Relaxed structures: Ga3AlAs4

One point defect at a time was put into Ga3AlAs4: Ga-on-Al antisite (site 2 of 2); Ga vacancy (site 6 of 6). The perfect cell has 48 atoms. Its lattice was held, and the atoms relaxed.

Ga3AlAs4 (R3m), relaxed in r2SCAN+D3(BJ)-ATM:
{"group": "R3m", "cell": {"a": 3.995, "c": 78.244}, "sites": [["Al", "3a", 0, 0, 0.25], ["Al", "3a", 0, 0, 0.4999], ["As", "3a", 0, 0, 0.0313], ["As", "3a", 0, 0, 0.1563], ["As", "3a", 0, 0, 0.2813], ["As", "3a", 0, 0, 0.4062], ["As", "3a", 0, 0, 0.5312], ["As", "3a", 0, 0, 0.6563], ["As", "3a", 0, 0, 0.7812], ["As", "3a", 0, 0, 0.9063], ["Ga", "3a", 0, 0, 0], ["Ga", "3a", 0, 0, 0.125], ["Ga", "3a", 0, 0, 0.375], ["Ga", "3a", 0, 0, 0.6251], ["Ga", "3a", 0, 0, 0.75], ["Ga", "3a", 0, 0, 0.8751]]}

A neutral Ga-on-Al antisite (site 2 of 2) in Ga3AlAs4 (R3m), 48-atom cell, relaxed in r2SCAN:
48
Lattice="6.0152 -3.4729 0 0 6.9457 0 -2.0051 1.1576 26.1786" pbc="T T T"
Ga 0 0 0.001
Ga 4.01 0 0.001
Ga 2.005 3.473 0.001
As 0 0 2.455
As 4.01 0 2.455
As 2.005 3.473 2.455
Ga 2.005 -1.158 3.271
Ga 0 2.315 3.272
Ga 4.01 2.315 3.272
As 2.005 -1.158 5.725
As 0 2.315 5.725
As 4.01 2.315 5.725
Ga 4.01 -2.315 6.542
Ga 2.005 1.158 6.542
Ga 0 4.631 6.542
As 4.01 -2.315 8.995
As 2.005 1.158 8.995
As 0 4.63 8.995
Ga 0 0 9.813
Ga 4.01 0 9.813
Ga 2.005 3.473 9.813
As 0 0 12.272
As 4.01 0 12.272
As 2.005 3.473 12.272
Al 2.005 -1.158 13.082
Al 0 2.315 13.082
Al 4.01 2.315 13.082
As 2.006 -1.158 15.541
As 0 2.316 15.541
As 4.009 2.315 15.541
Ga 4.012 -2.316 16.367
Ga 2.003 1.156 16.366
Ga 0 4.633 16.366
As 4.01 -2.315 18.821
As 2.005 1.158 18.821
As 0 4.63 18.821
Ga 0 0 19.633
Al 4.01 0 19.633
Al 2.005 3.473 19.633
As 0 0 22.091
As 4.01 0 22.09
As 2.005 3.473 22.09
Ga 2.005 -1.158 22.912
Ga 0 2.316 22.912
Ga 4.01 2.315 22.912
As 2.005 -1.157 25.364
As 0 2.315 25.364
As 4.011 2.316 25.364

A neutral Ga-on-Al antisite (site 2 of 2) in Ga3AlAs4 (R3m), 48-atom cell, relaxed in PBEsol:
48
Lattice="6.0088 -3.4692 0 0 6.9384 0 -2.0029 1.1564 26.1437" pbc="T T T"
Ga 0 0 0.002
Ga 4.006 0 0.002
Ga 2.003 3.469 0.002
As 0 0 2.452
As 4.006 0 2.452
As 2.003 3.469 2.452
Ga 2.003 -1.156 3.266
Ga 0 2.313 3.267
Ga 4.006 2.313 3.267
As 2.003 -1.156 5.717
As 0 2.313 5.717
As 4.006 2.313 5.717
Ga 4.006 -2.313 6.532
Ga 2.003 1.156 6.532
Ga 0 4.626 6.532
As 4.006 -2.313 8.981
As 2.003 1.156 8.981
As 0 4.626 8.981
Ga 0 0 9.798
Ga 4.006 0 9.797
Ga 2.003 3.469 9.797
As 0 0 12.252
As 4.006 0 12.252
As 2.003 3.469 12.252
Al 2.003 -1.156 13.065
Al 0 2.313 13.065
Al 4.006 2.313 13.065
As 2.004 -1.157 15.523
As 0 2.314 15.523
As 4.005 2.312 15.523
Ga 4.008 -2.314 16.345
Ga 2.001 1.155 16.345
Ga 0 4.628 16.345
As 4.008 -2.314 18.795
As 2.001 1.155 18.795
As 0 4.628 18.795
Ga 0 0 19.61
Al 4.006 0 19.608
Al 2.003 3.469 19.608
As 0 0 22.063
As 4.006 0 22.064
As 2.003 3.469 22.064
Ga 2.003 -1.156 22.883
Ga 0 2.313 22.883
Ga 4.006 2.313 22.883
As 2.002 -1.156 25.332
As 0 2.312 25.332
As 4.007 2.313 25.332

A neutral Ga-on-Al antisite (site 2 of 2) in Ga3AlAs4 (R3m), 48-atom cell, relaxed in r2SCAN+D3(BJ)-ATM:
48
Lattice="5.9929 -3.46 0 0 6.92 0 -1.9976 1.1533 26.0812" pbc="T T T"
Ga 0 0 0.002
Ga 3.995 0 0.002
Ga 1.998 3.46 0.002
As 0 0 2.446
As 3.995 0 2.446
As 1.998 3.46 2.446
Ga 1.998 -1.153 3.259
Ga 0 2.307 3.259
Ga 3.995 2.307 3.259
As 1.998 -1.153 5.704
As 0 2.307 5.704
As 3.995 2.307 5.704
Ga 3.995 -2.307 6.517
Ga 1.998 1.153 6.517
Ga 0 4.613 6.517
As 3.995 -2.307 8.961
As 1.998 1.153 8.961
As 0 4.613 8.961
Ga 0 0 9.776
Ga 3.995 0 9.776
Ga 1.998 3.46 9.776
As 0 0 12.226
As 3.995 0 12.225
As 1.998 3.46 12.225
Al 1.998 -1.153 13.033
Al 0 2.307 13.033
Al 3.995 2.307 13.033
As 1.998 -1.154 15.483
As 0 2.308 15.483
As 3.994 2.306 15.483
Ga 3.997 -2.308 16.306
Ga 1.996 1.152 16.306
Ga 0 4.616 16.306
As 3.995 -2.307 18.751
As 1.998 1.153 18.751
As 0 4.613 18.751
Ga 0 0 19.561
Al 3.995 0 19.56
Al 1.998 3.46 19.56
As 0 0 22.009
As 3.995 0 22.008
As 1.998 3.46 22.008
Ga 1.998 -1.154 22.827
Ga 0 2.307 22.827
Ga 3.995 2.306 22.827
As 1.997 -1.153 25.27
As 0 2.306 25.27
As 3.996 2.307 25.27

A neutral Ga vacancy (site 6 of 6) in Ga3AlAs4 (R3m), 48-atom cell, relaxed in r2SCAN:
47
Lattice="6.0152 -3.4729 0 0 6.9457 0 -2.0051 1.1576 26.1786" pbc="T T T"
As -0.008 0.004 2.403
As 4.011 -0.011 2.403
As 2.015 3.478 2.403
Ga 2.006 -1.158 3.22
Ga 0.001 2.315 3.22
Ga 4.011 2.314 3.22
As 2.003 -1.156 5.694
As 0.003 2.317 5.693
As 4.011 2.312 5.693
Ga 4.011 -2.316 6.513
Ga 2.006 1.158 6.52
Ga 0 4.63 6.52
As 4.011 -2.316 8.981
As 2.005 1.158 8.986
As 0 4.63 8.986
Ga 0.001 0 9.814
Ga 4.01 -0.001 9.814
Ga 2.006 3.474 9.814
As 0 0 12.281
As 4.009 -0.001 12.281
As 2.005 3.474 12.281
Al 2.004 -1.157 13.111
Al 0 2.315 13.104
Al 4.01 2.315 13.104
As 2.004 -1.157 15.581
As -0.001 2.316 15.569
As 4.009 2.316 15.569
Ga 4.014 -2.318 16.416
Ga 2.004 1.164 16.416
Ga -0.006 4.628 16.416
As 4.014 -2.318 18.875
As 2.004 1.164 18.876
As -0.006 4.628 18.876
Al 0.014 -0.008 19.723
Al 3.994 -0.008 19.723
Al 2.004 3.491 19.723
As 0.146 -0.085 22.188
As 3.862 -0.085 22.189
As 2.005 3.644 22.189
Ga 0 2.316 22.885
Ga 4.01 2.315 22.885
As 2.006 -1.158 25.14
As 0.001 2.315 25.347
As 4.011 2.315 25.347
Ga 3.964 -2.288 26.094
Ga 2.006 1.102 26.093
Ga 0.048 4.657 26.093

A neutral Ga vacancy (site 6 of 6) in Ga3AlAs4 (R3m), 48-atom cell, relaxed in PBEsol:
47
Lattice="6.0088 -3.4692 0 0 6.9384 0 -2.0029 1.1564 26.1437" pbc="T T T"
As -0.013 0.007 2.369
As 4.006 -0.015 2.369
As 2.016 3.477 2.369
Ga 2 -1.155 3.195
Ga 0.003 2.314 3.194
Ga 4.006 2.309 3.194
As 1.999 -1.154 5.669
As 0.004 2.315 5.668
As 4.006 2.308 5.668
Ga 4.007 -2.313 6.49
Ga 2.003 1.157 6.502
Ga 0 4.625 6.502
As 4.007 -2.313 8.961
As 2.003 1.157 8.969
As 0 4.625 8.969
Ga 0.001 0 9.8
Ga 4.005 -0.002 9.8
Ga 2.005 3.471 9.8
As 0.001 -0.001 12.269
As 4.004 -0.002 12.269
As 2.004 3.471 12.269
Al 2.003 -1.156 13.111
Al 0 2.313 13.099
Al 4.006 2.313 13.099
As 2.003 -1.156 15.587
As 0 2.313 15.569
As 4.006 2.313 15.569
Ga 4.013 -2.317 16.419
Ga 2.003 1.164 16.42
Ga -0.007 4.621 16.42
As 4.014 -2.318 18.88
As 2.003 1.166 18.88
As -0.009 4.621 18.88
Al 0.019 -0.011 19.738
Al 3.986 -0.011 19.737
Al 2.003 3.491 19.737
As 0.204 -0.118 22.209
As 3.799 -0.119 22.209
As 2.003 3.708 22.209
Ga 0 2.314 22.84
Ga 4.005 2.312 22.84
As 2.003 -1.156 24.957
As 0 2.313 25.3
As 4.006 2.313 25.3
Ga 3.935 -2.272 26.027
Ga 2.002 1.075 26.027
Ga 0.071 4.667 26.027

A neutral Ga vacancy (site 6 of 6) in Ga3AlAs4 (R3m), 48-atom cell, relaxed in r2SCAN+D3(BJ)-ATM:
47
Lattice="5.9929 -3.46 0 0 6.92 0 -1.9976 1.1533 26.0812" pbc="T T T"
As -0.009 0.005 2.388
As 3.996 -0.012 2.388
As 2.008 3.465 2.388
Ga 1.997 -1.153 3.204
Ga 0.002 2.307 3.203
Ga 3.996 2.305 3.203
As 1.995 -1.152 5.669
As 0.004 2.308 5.668
As 3.996 2.303 5.668
Ga 3.996 -2.307 6.486
Ga 1.998 1.153 6.494
Ga 0 4.613 6.494
As 3.996 -2.307 8.946
As 1.998 1.154 8.951
As 0 4.613 8.951
Ga 0.001 0 9.777
Ga 3.995 -0.001 9.777
Ga 1.999 3.461 9.777
As 0 0 12.236
As 3.994 -0.001 12.236
As 1.998 3.462 12.236
Al 1.997 -1.153 13.065
Al 0 2.307 13.057
Al 3.995 2.307 13.057
As 1.996 -1.153 15.528
As -0.001 2.307 15.514
As 3.994 2.307 15.514
Ga 4 -2.309 16.359
Ga 1.997 1.16 16.36
Ga -0.006 4.61 16.36
As 4.001 -2.31 18.811
As 1.996 1.162 18.812
As -0.008 4.61 18.812
Al 0.015 -0.009 19.658
Al 3.977 -0.009 19.657
Al 1.996 3.48 19.657
As 0.16 -0.093 22.116
As 3.833 -0.093 22.117
As 1.997 3.647 22.117
Ga 0 2.307 22.798
Ga 3.995 2.307 22.798
As 1.999 -1.154 25.018
As 0.001 2.306 25.251
As 3.996 2.306 25.251
Ga 3.945 -2.278 25.992
Ga 1.999 1.093 25.99
Ga 0.053 4.643 25.99
